Relaxed structures: HfSnS3Se

In HfSnS3Se, every Hf atom was replaced by Ti, Zr or Nb. Each began in the structure of HfSnS3Se, and the atoms and the lattice relaxed within its symmetry.

ZrSnS3Se (P3m1), relaxed in PBE+D3(BJ) (VASP):
{"group": "P3m1", "cell": {"a": 3.678, "c": 11.637}, "sites": [["S", "1a", 0, 0, 0.6283], ["S", "1c", "2/3", "1/3", 0.375], ["S", "1c", "2/3", "1/3", 0.8701], ["Se", "1a", 0, 0, 0.1335], ["Sn", "1b", "1/3", "2/3", 0.5017], ["Zr", "1b", "1/3", "2/3", 0.9914]]}

NbSnS3Se (P3m1), relaxed in PBE+D3(BJ) (VASP):
{"group": "P3m1", "cell": {"a": 3.533, "c": 11.632}, "sites": [["Nb", "1b", "1/3", "2/3", 0.9905], ["S", "1a", 0, 0, 0.6346], ["S", "1c", "2/3", "1/3", 0.372], ["S", "1c", "2/3", "1/3", 0.8669], ["Se", "1a", 0, 0, 0.1324], ["Sn", "1b", "1/3", "2/3", 0.5037]]}

TiSnS3Se (P3m1), held on the lattice of HfSnS3Se, relaxed in PBE+D3(BJ) (VASP):
{"group": "P3m1", "cell": {"a": 3.663, "c": 11.705}, "sites": [["S", "1a", 0, 0, 0.6296], ["S", "1c", "2/3", "1/3", 0.3757], ["S", "1c", "2/3", "1/3", 0.8827], ["Se", "1a", 0, 0, 0.1207], ["Sn", "1b", "1/3", "2/3", 0.5027], ["Ti", "1b", "1/3", "2/3", 0.9886]]}
